Relaxed structures: C9H5F3MoO3

Hydrostatic pressure was applied to C9H5F3MoO3. The atoms and the lattice relaxed at each pressure.

C9H5F3MoO3 (P1), relaxed in r2SCAN+D3(BJ) (doubtful: two programs disagree under rVV10):
21
Lattice="6.3584 0.0099 -0.0246 -1.8958 6.1815 -0.0147 -0.8585 -2.4228 6.2666" pbc="T T T"
C 0.273 0.061 0.245
H 4.979 1.557 0.368
H 0.48 5.539 0.474
C 1.635 0.127 0.634
C -0.351 1.288 0.585
C 1.86 1.401 1.219
C 0.628 2.123 1.188
H 0.477 3.128 1.546
H 2.795 1.772 1.605
F 4.258 3.638 1.68
F 2.427 4.794 1.778
C 3.622 4.608 2.424
Mo 0.361 0.309 2.614
C 1.457 -1.027 3.59
C 5.073 0.702 3.631
F 3.288 3.974 3.577
O 0.241 4.396 4.105
O 4.126 0.956 4.232
C 1.002 1.291 4.222
O 1.343 1.812 5.186
H 3.395 2.99 6.002

C9H5F3MoO3 (P1), relaxed in rVV10 (doubtful: two programs disagree under rVV10):
21
Lattice="6.3414 0.0168 -0.0205 -1.8842 6.2012 -0.0277 -0.8549 -2.4443 6.2508" pbc="T T T"
C 0.272 0.052 0.225
H 4.951 1.566 0.344
H 0.505 5.547 0.441
C 1.642 0.119 0.615
C -0.356 1.287 0.563
C 1.868 1.403 1.199
C 0.628 2.129 1.166
H 0.479 3.143 1.517
H 2.811 1.781 1.578
F 4.238 3.628 1.622
F 2.374 4.796 1.776
C 3.604 4.606 2.407
Mo 0.358 0.303 2.621
C 1.485 -1.034 3.609
F 3.288 3.938 3.572
C 5.038 0.715 3.66
O 0.301 4.415 4.117
C 1.013 1.325 4.23
O 4.089 0.978 4.274
O 1.354 1.868 5.194
H 3.39 2.98 5.953

C9H5F3MoO3 (P1), relaxed in r2SCAN+D3(BJ)-ATM:
21
Lattice="6.383 0.0045 -0.0241 -1.9085 6.2013 -0.0122 -0.8592 -2.4265 6.2887" pbc="T T T"
C 0.278 0.066 0.252
H 5.006 1.554 0.379
H 0.473 5.565 0.484
C 1.639 0.132 0.642
C -0.348 1.292 0.595
C 1.862 1.406 1.23
C 0.629 2.127 1.201
H 2.796 1.777 1.618
H 0.477 3.13 1.56
F 4.272 3.648 1.694
F 2.441 4.806 1.78
C 3.634 4.622 2.434
Mo 0.363 0.309 2.623
C 1.455 -1.032 3.597
C 5.097 0.697 3.637
F 3.294 3.991 3.587
O 0.223 4.408 4.113
O 4.148 0.952 4.233
C 1.004 1.289 4.231
O 1.346 1.812 5.194
H 3.412 3.006 6.031

C9H5F3MoO3 (P1), relaxed in HSE06+D3(BJ):
21
Lattice="6.4194 0.0028 -0.0388 -1.921 6.2594 -0.0244 -0.8778 -2.4654 6.3255" pbc="T T T"
C 0.273 0.067 0.265
H 5.052 1.564 0.382
H 0.447 5.609 0.478
C -0.343 1.291 0.616
C 1.63 0.12 0.656
C 0.638 2.112 1.225
C 1.861 1.385 1.251
H 2.8 1.749 1.632
H 0.494 3.117 1.583
F 4.269 3.7 1.686
F 2.461 4.862 1.769
C 3.646 4.676 2.413
Mo 0.359 0.297 2.618
C 1.44 -1.042 3.606
C 5.138 0.697 3.621
F 3.309 4.064 3.567
O 0.183 4.463 4.119
O 4.202 0.962 4.219
C 1.003 1.285 4.216
O 1.347 1.821 5.161
H 3.408 3.033 6.043

C9H5F3MoO3 (P1), at 2 GPa, relaxed in r2SCAN+D3(BJ) (doubtful: two programs disagree under rVV10):
21
Lattice="6.1039 0.0672 -0.069 -1.7629 5.9362 0.0404 -0.8925 -2.2995 6.0435" pbc="T T T"
C 0.22 0.048 0.184
H 4.669 1.589 0.258
H 0.561 5.292 0.441
C 1.584 0.123 0.549
C -0.404 1.275 0.512
C 1.813 1.406 1.111
C 0.58 2.123 1.088
H 0.431 3.129 1.434
H 2.75 1.781 1.485
F 4.098 3.523 1.552
F 2.269 4.664 1.786
C 3.495 4.459 2.362
Mo 0.343 0.333 2.534
C 1.463 -0.977 3.504
C 4.827 0.769 3.541
F 3.221 3.775 3.498
O 0.403 4.232 4.086
O 3.902 1.007 4.18
C 0.973 1.283 4.155
O 1.294 1.761 5.147
H 3.183 2.902 5.756

C9H5F3MoO3 (P1), at 2 GPa, relaxed in rVV10 (doubtful: two programs disagree under rVV10):
21
Lattice="6.1075 0.0707 -0.0773 -1.7612 5.9816 0.0425 -0.9022 -2.3181 6.0545" pbc="T T T"
C 0.217 0.046 0.171
H 4.656 1.596 0.232
H 0.576 5.338 0.434
C 1.59 0.126 0.54
C -0.414 1.279 0.5
C 1.816 1.417 1.104
C 0.573 2.135 1.078
H 0.421 3.15 1.421
H 2.759 1.8 1.472
F 4.092 3.542 1.498
F 2.23 4.681 1.803
C 3.494 4.478 2.354
Mo 0.336 0.331 2.549
C 1.489 -0.974 3.536
F 3.248 3.754 3.499
C 4.806 0.777 3.561
O 0.451 4.292 4.133
O 3.878 1.023 4.213
C 0.97 1.323 4.173
O 1.285 1.822 5.17
H 3.177 2.924 5.744

C9H5F3MoO3 (P1), at 2 GPa, relaxed in r2SCAN+D3(BJ)-ATM:
21
Lattice="6.1139 0.069 -0.0746 -1.7642 5.9484 0.0438 -0.9001 -2.3029 6.0525" pbc="T T T"
C 0.217 0.054 0.185
H 4.679 1.599 0.261
H 0.556 5.307 0.444
C 1.582 0.127 0.55
C -0.405 1.281 0.518
C 1.813 1.407 1.116
C 0.581 2.126 1.095
H 0.433 3.131 1.445
H 2.75 1.78 1.49
F 4.102 3.536 1.549
F 2.274 4.678 1.785
C 3.501 4.472 2.361
Mo 0.342 0.331 2.538
C 1.461 -0.98 3.506
C 4.837 0.77 3.539
F 3.226 3.787 3.497
O 0.398 4.238 4.09
O 3.911 1.01 4.176
C 0.973 1.28 4.158
O 1.296 1.76 5.15
H 3.18 2.921 5.762

C9H5F3MoO3 (P1), at 2 GPa, relaxed in HSE06+D3(BJ):
21
Lattice="6.1265 0.0642 -0.0661 -1.7729 5.9764 0.0291 -0.8913 -2.3249 6.0657" pbc="T T T"
C 0.225 0.051 0.195
H 4.709 1.597 0.271
H 0.548 5.324 0.445
C -0.391 1.276 0.528
C 1.585 0.116 0.566
C 1.818 1.391 1.134
C 0.593 2.112 1.109
H 2.757 1.761 1.502
H 0.448 3.12 1.453
F 4.101 3.553 1.568
F 2.291 4.693 1.78
C 3.506 4.494 2.357
Mo 0.342 0.325 2.529
C 1.449 -0.984 3.51
C 4.853 0.765 3.536
F 3.228 3.832 3.496
C 0.971 1.283 4.14
O 0.364 4.266 4.085
O 3.936 1.007 4.171
O 1.292 1.775 5.117
H 3.201 2.924 5.77

C9H5F3MoO3 (P1), at 4 GPa, relaxed in r2SCAN+D3(BJ):
21
Lattice="5.9459 0.127 -0.1451 -1.656 5.8165 0.0892 -0.971 -2.2417 5.9383" pbc="T T T"
C 0.143 0.077 0.144
H 4.479 1.709 0.183
H 0.57 5.146 0.398
C 1.513 0.113 0.482
C -0.441 1.313 0.494
C 1.787 1.383 1.053
C 0.573 2.13 1.06
H 2.737 1.726 1.42
H 0.453 3.133 1.423
F 3.987 3.524 1.416
F 2.174 4.653 1.781
C 3.425 4.424 2.286
Mo 0.322 0.339 2.487
C 4.667 0.834 3.436
F 3.205 3.694 3.402
C 1.449 -0.958 3.456
O 3.76 1.073 4.098
C 0.932 1.256 4.122
O 0.503 4.153 4.106
O 1.227 1.699 5.139
H 2.945 2.947 5.592

C9H5F3MoO3 (P1), at 4 GPa, relaxed in rVV10:
21
Lattice="5.9633 0.1143 -0.1277 -1.6742 5.8655 0.0804 -0.9507 -2.2611 5.9569" pbc="T T T"
C 0.161 0.067 0.136
H 4.489 1.681 0.175
H 0.589 5.2 0.401
C 1.537 0.117 0.486
C -0.441 1.306 0.479
C 1.797 1.399 1.055
C 0.568 2.14 1.051
H 2.749 1.757 1.421
H 0.438 3.152 1.405
F 3.994 3.527 1.392
F 2.146 4.648 1.81
C 3.431 4.428 2.299
Mo 0.321 0.338 2.505
F 3.233 3.664 3.423
C 1.479 -0.953 3.495
C 4.661 0.823 3.48
C 0.932 1.303 4.143
O 0.531 4.216 4.147
O 3.748 1.063 4.154
O 1.222 1.771 5.162
H 2.991 2.941 5.609

C9H5F3MoO3 (P1), at 4 GPa, relaxed in r2SCAN+D3(BJ)-ATM:
21
Lattice="5.9557 0.1266 -0.1445 -1.6592 5.8242 0.0883 -0.9715 -2.2453 5.946" pbc="T T T"
C 0.144 0.078 0.146
H 4.491 1.711 0.185
H 0.568 5.153 0.4
C 1.515 0.113 0.485
C -0.44 1.314 0.496
C 1.789 1.383 1.055
C 0.575 2.13 1.062
H 2.739 1.726 1.423
H 0.456 3.134 1.425
F 3.993 3.528 1.421
F 2.18 4.659 1.781
C 3.431 4.431 2.289
Mo 0.322 0.339 2.49
C 4.677 0.833 3.439
F 3.208 3.703 3.407
C 1.449 -0.958 3.46
O 3.768 1.073 4.099
C 0.933 1.256 4.125
O 0.498 4.159 4.108
O 1.23 1.701 5.14
H 2.952 2.951 5.601

C9H5F3MoO3 (P1), at 4 GPa, relaxed in HSE06+D3(BJ):
21
Lattice="5.9629 0.1169 -0.1307 -1.6711 5.838 0.0757 -0.9549 -2.2569 5.9516" pbc="T T T"
C 0.156 0.071 0.157
H 4.515 1.697 0.197
H 0.563 5.16 0.41
C 1.521 0.105 0.503
C -0.425 1.306 0.501
C 1.793 1.371 1.071
C 0.584 2.118 1.07
H 2.744 1.715 1.432
H 0.466 3.124 1.424
F 3.991 3.527 1.447
F 2.192 4.652 1.784
C 3.432 4.434 2.293
Mo 0.323 0.336 2.48
C 4.685 0.822 3.437
F 3.209 3.73 3.415
C 1.438 -0.958 3.46
O 3.781 1.058 4.091
C 0.931 1.262 4.107
O 0.461 4.173 4.099
O 1.229 1.719 5.108
H 2.98 2.939 5.613

C9H5F3MoO3 (P1), at 8 GPa, relaxed in r2SCAN+D3(BJ):
21
Lattice="5.7626 0.1681 -0.1844 -1.5607 5.6567 0.1105 -1.0018 -2.1799 5.8205" pbc="T T T"
C 0.088 0.078 0.104
H 4.276 1.765 0.117
H 0.589 4.951 0.342
C 1.46 0.09 0.42
C -0.466 1.319 0.458
C 1.766 1.353 0.986
C 0.567 2.119 1.009
F 3.873 3.465 1.332
H 2.722 1.671 1.352
H 0.466 3.119 1.379
F 2.074 4.58 1.777
C 3.338 4.339 2.232
Mo 0.31 0.35 2.431
F 3.154 3.582 3.331
C 1.435 -0.931 3.407
C 4.493 0.881 3.354
O 3.604 1.108 4.042
C 0.893 1.234 4.077
O 0.581 4.036 4.1
O 1.158 1.638 5.117
H 2.749 2.9 5.436

C9H5F3MoO3 (P1), at 8 GPa, relaxed in rVV10:
21
Lattice="5.7864 0.1492 -0.1631 -1.587 5.7094 0.1052 -0.9761 -2.1943 5.8417" pbc="T T T"
C 0.113 0.071 0.098
H 4.289 1.725 0.121
C 1.49 0.102 0.428
C -0.466 1.312 0.448
H 0.61 5.02 0.354
C 1.775 1.378 0.996
C 0.558 2.133 1.007
F 3.883 3.47 1.312
H 2.731 1.714 1.364
H 0.441 3.141 1.37
F 2.05 4.575 1.812
C 3.346 4.342 2.251
Mo 0.31 0.35 2.45
C 1.464 -0.93 3.442
C 4.494 0.863 3.403
F 3.183 3.548 3.355
O 3.6 1.088 4.102
C 0.894 1.278 4.1
O 0.599 4.094 4.136
O 1.154 1.705 5.144
H 2.809 2.897 5.463

C9H5F3MoO3 (P1), at 8 GPa, relaxed in r2SCAN+D3(BJ)-ATM:
21
Lattice="5.7701 0.1678 -0.1845 -1.5633 5.663 0.1105 -1.0028 -2.1823 5.8262" pbc="T T T"
C 0.089 0.078 0.106
H 4.284 1.766 0.118
H 0.588 4.957 0.345
C 1.461 0.09 0.422
C -0.465 1.32 0.459
C 1.767 1.353 0.987
C 0.568 2.12 1.01
F 3.878 3.468 1.336
H 2.723 1.672 1.353
H 0.467 3.12 1.38
F 2.078 4.586 1.777
C 3.342 4.345 2.235
Mo 0.31 0.35 2.433
F 3.156 3.589 3.336
C 1.435 -0.932 3.41
C 4.5 0.882 3.356
O 3.61 1.109 4.043
C 0.894 1.234 4.079
O 0.577 4.041 4.101
O 1.161 1.639 5.118
H 2.755 2.903 5.443

C9H5F3MoO3 (P1), at 8 GPa, relaxed in HSE06+D3(BJ):
21
Lattice="5.7699 0.1635 -0.1769 -1.5673 5.6627 0.1063 -0.9935 -2.1831 5.8231" pbc="T T T"
C 0.1 0.071 0.117
H 4.292 1.751 0.124
C 1.467 0.089 0.438
H 0.594 4.96 0.361
C -0.458 1.31 0.462
C 1.765 1.351 0.997
C 0.568 2.112 1.012
H 2.721 1.676 1.354
H 0.464 3.115 1.371
F 3.876 3.46 1.363
F 2.09 4.571 1.784
C 3.344 4.343 2.241
Mo 0.31 0.351 2.422
C 4.5 0.875 3.345
F 3.163 3.613 3.349
C 1.425 -0.929 3.403
O 3.611 1.096 4.023
C 0.893 1.237 4.062
O 0.549 4.042 4.09
O 1.162 1.649 5.09
H 2.776 2.889 5.453
